Trigonal Mn2HgC from first principles

This crystal was derived from Mn2ZnC (R-3m) by replacing Zn by Hg.

VASP relaxed the cell in r2SCAN, with PBE PAW potentials (C, Mn_pv, Hg), a 520 eV cutoff, Gaussian smearing of 0.1 eV. That geometry also served for PBEsol+SOC (VASP). A copy was also relaxed with PBEsol (GPAW) and the machine-learned potential PET-OMat-S.

Computing times, on virtual CPUs of a shared Intel Xeon server
Method | k-points | One run
r2SCAN (VASP) | 14×14×14 | not given
r2SCAN (GPAW) | 14×14×14 | 17 min on 8 CPUs
PBEsol (GPAW) | 14×14×14 | 4.1 min on 8 CPUs
PBEsol+SOC (VASP) | 14×14×14 | not given
mBEEF (VASP) | 14×14×14 | not given
RPA@PBEsol (VASP) | n/a | not given
PET-OMat-S | n/a | under 1 s on 1 CPU
PBEsol+DMFT (w2dynamics) | 16×16×16 | not given
One run is the wall time to compute the 4-atom cell from scratch, at fixed geometry with those k-points, plus any analysis of its bands, orbitals and charges, which differs between methods. The RPA's time for a cell covers about twenty starts of its program, on the primitive cell and several k-meshes, which count as one run. DMFT's k-points and times are for primitive cells, which can have fewer atoms, and one run covers its bands and all the iterations of its loop.

r2SCAN tends to overstate a metal's moments. The formation energy's elemental references include diamond-cubic C and antiferromagnetic fcc Mn. The Fermi velocity is from interpolated bands, which at times puts it 10 to 20% too low. The density of states is a broadened average over interpolated bands, and can be 20% or more from the value at the Fermi level itself. The spins were started parallel, and another order may lie lower.

Trigonal, R-3m (No. 166, hexagonal axes), with a = 2.992 Å, c = 20.060 Å
C 3b (0, 0, 1/2)
Mn 6c (0, 0, 0.2180)
Hg 3a (0, 0, 0)

Property | Method and value
Formation energy (eV/atom) | r2SCAN gives −0.023, PBEsol gives 0.014, PET-OMat-S gives 0.046
Spin moment per atom (μB) | r2SCAN gives 1.35, PBEsol gives 1.06, PBEsol+SOC gives 1.14
Volume per atom (Å³) | r2SCAN gives 12.96, PBEsol gives 12.30, PET-OMat-S gives 12.76
Bulk modulus (GPa) | PET-OMat-S gives 102
Density of states at E_F (states/eV per atom) | r2SCAN gives 0.40, PBEsol gives 0.38, PBEsol+SOC gives 0.54
Mean Fermi velocity (10⁵ m/s) | r2SCAN gives 4.6, PBEsol gives 3.1

It has no band gap in r2SCAN, and the states at the Fermi level are mainly Mn d. Dynamical mean-field theory (PBEsol+DMFT in w2dynamics; U = 6 eV and J = 0.76 eV on Mn d) describes the paramagnet at 600 K. Such results depend on U and J. The paramagnet is a bad metal, in which d electrons of Mn scatter too strongly to form quasiparticles, so it has no mass enhancement. It has unscreened d moments of up to 2.2 μB.

At 0 K, PET-OMat-S finds no imaginary vibration in a supercell of 16 atoms. The RPA's numerical error is about 5 meV per atom in a crystal with a clear gap and 15 in one without (40 in a magnetic metal), or at times three times that, so it doesn't resolve smaller differences. Its formation energies count from magnetic elements whose own energies can be 0.1 to 0.2 eV per atom off. In RPA@PBEsol (VASP), at the r2SCAN geometry and so with some strain energy, this crystal's formation energy from the elements is −0.006 eV/atom.